Crystal record: Be3MgS3Se (R3m)

Be3MgS3Se was modelled from Be3ZnS3Se (R3m; itself made from Be3ZnS4 by substitution) by replacing Zn by Mg.

Structure relaxed by PBEsol in a DFT program. Also run on that structure: the hybrid r2SCANh. Relaxed separately: the machine-learned potential PET-OMat-S.

Computing times, on virtual CPUs of a shared Intel Xeon (Granite Rapids) server
Method | k-points | One run
PBEsol | 8×8×8 | 80 s on 1 CPU
r2SCANh | 4×4×4 | 2.1 min on 2 CPUs
PET-OMat-S | n/a | under 1 s on 1 CPU
One run is the wall time to compute the 8-atom cell from scratch, at fixed geometry with those k-points, plus any analysis of its bands, orbitals and charges, which differs between methods.

The formation energy's elemental references include the S8 molecule.

{"space_group": "R3m (No. 160, hexagonal axes)", "abc_angstrom": [3.576, 3.576, 36.181], "angles": [90, 90, 120], "sites": [["Be", "3a", 0, 0, 0.2428], ["Be", "3a", 0, 0, 0.5003], ["Be", "3a", 0, 0, 0.7582], ["S", "3a", 0, 0, 0.9279], ["S", "3a", 0, 0, 0.1852], ["S", "3a", 0, 0, 0.4426], ["Mg", "3a", 0, 0, 0.9955], ["Se", "3a", 0, 0, 0.6974]]}

Mg has 1 S at 2.45 and 3 Se at 2.43 Å.

Property | Method and value
Band gap (eV) | PBEsol gives 1.36, r2SCANh gives 2.46
Formation energy (eV/atom) | PBEsol gives −0.999, PET-OMat-S gives −0.980
Volume per atom (Å³) | PBEsol gives 16.69, PET-OMat-S gives 17.13
Mean static permittivity | PBEsol gives 8.1
Bulk modulus (GPa) | PBEsol gives 78, PET-OMat-S gives 73
Harmonic-mean electron mass (m_e) | PBEsol gives 0.392
Harmonic-mean hole mass (m_e) | PBEsol gives 0.54
Mean electronic permittivity | PBEsol gives 5.39
Shear modulus (GPa) | PBEsol gives 37, PET-OMat-S gives 39
Debye temperature from elasticity (K) | PBEsol gives 472, PET-OMat-S gives 486

In PBEsol the gap is indirect; the valence edge is mainly Se p.

At 0 K, PBEsol finds no imaginary vibration at the zone centre.